Computed properties of PtAl4 (Ccce)

PtAl4 was derived from PdAl4 (Ccce; itself made from PtSn4 by substitution) by replacing Pd by Pt.

Method
Structure relaxed by PBEsol in our DFT code. Relaxed separately: the machine-learned potential PET-OMat-S.

Computing times, on virtual CPUs of a shared Intel Xeon (Granite Rapids) server
Method | k-points | One run
PBEsol (our DFT code) | 7×7×6 | 71 s on 1 CPU
r2SCAN (VASP) | 7×7×6 | not given
PET-OMat-S | n/a | under 1 s on 1 CPU
One run is the wall time to compute the 10-atom cell from scratch, at fixed geometry with those k-points, plus any analysis of its bands, orbitals and charges, which differs between methods.

A machine-learned potential finds that this structure, once disturbed, distorts and gains at least 69 meV per atom. The density of states is a broadened average over interpolated bands, and can be 20% or more from the value at the Fermi level itself.

Structure
Orthorhombic, Ccce (No. 68, origin choice 1), with a = 5.452 Å, b = 11.536 Å, c = 5.531 Å
Al 16i (0.184, 0.1378, 0.192)
Pt 4b (0, 0, 1/2)

Stability
At 0 K, PBEsol finds it unstable, with imaginary vibration at the zone centre (down to 48i cm⁻¹).

Properties
Property | Method and value
Formation energy (eV/atom) | PBEsol gives −0.367, PET-OMat-S gives −0.385
Volume per atom (Å³) | PBEsol gives 17.39, PET-OMat-S gives 17.85
Density of states at E_F (states/eV per atom) | PBEsol gives 0.38
Highest phonon at Γ (cm⁻¹) | PBEsol gives 366, PET-OMat-S gives 339

It has no band gap in PBEsol.

Experiment
A sample of this composition has been made, with a cell that fits P3c1 (Antonyshyn et al., 2023).